Monoclinic Ca2UP2O10 from first principles

Ca2UP2O10 was built from Ba2UP2O10 (C2/m) by replacing Ba by Ca.

The geometry is from r2SCAN (our DFT code, 500 eV cutoff) under symmetry constraints. Values from the hybrid HSE06 (our DFT code) and PBEsol (our DFT code) follow a separate relaxation.

Computing times, on virtual CPUs of a shared AMD EPYC server
Method | k-points | One run
r2SCAN (our DFT code) | 5×5×4 | 55 s on 1 CPU
r2SCAN (VASP) | 5×5×4 | not given
PBEsol (our DFT code) | 5×5×4 | 22 s on 1 CPU
revTPSS (VASP) | 5×5×4 | not given
HSE06 (our DFT code) | 5×5×4 | 5.8 min on 4 CPUs
HISS (our DFT code) | 3×3×3 | 2.8 min on 4 CPUs
One run is the wall time to compute the 15-atom cell from scratch, at fixed geometry with those k-points, plus any analysis of its bands, orbitals and charges, which differs between methods. Semilocal runs correct the energies, forces and stresses of HISS (our DFT code) for a coarse k-mesh, and a single run's time leaves them out.

A machine-learned potential finds that this structure, once disturbed, distorts and gains at least 65 meV per atom. The formation energy's elemental references include orthorhombic P. Spin-orbit coupling is left out of the properties listed below, though it is strong in a 5f shell. Spin-orbit coupling splits 5f bands by about 1 eV, so the gaps, masses and densities of states of a method without it are rough.

Band gap (eV): r2SCAN gives 2.24, HSE06 gives 4.13, PBEsol gives 2.04
Formation energy (eV/atom): r2SCAN gives −3.013, HSE06 gives −2.950, PBEsol gives −2.833
Volume per atom (Å³): r2SCAN gives 12.86, HSE06 gives 13.14, PBEsol gives 12.77
Mean electronic permittivity: PBEsol gives 3.42

In r2SCAN the gap is nearly direct; the valence edge is mainly O p; the conduction edge is mainly U f. The hybrid HISS in our DFT code disagrees on the band gap, giving 5.34 eV. The machine-learned potential MACE-MPA-0 has no result, as it relaxes the crystal to another structure.

At 0 K, PBEsol finds it unstable, with imaginary vibration at the zone centre (down to 42i cm⁻¹).

data_Ca2UP2O10
_symmetry_space_group_name_H-M 'C2/m'
_symmetry_Int_Tables_number 12
_cell_length_a 11.718
_cell_length_b 5.512
_cell_length_c 6.315
_cell_angle_alpha 90
_cell_angle_beta 108.92
_cell_angle_gamma 90
loop_
_atom_site_label
_atom_site_fract_x
_atom_site_fract_y
_atom_site_fract_z
O1 0.5372 0 0.249
O2 0.1612 0.2232 0.6046
O3 0.7295 0 0.0337
O4 0.045 0 0.8182
P1 0.1616 0 0.7598
Ca1 0.159 0 0.229
U1 0 0.5 0.5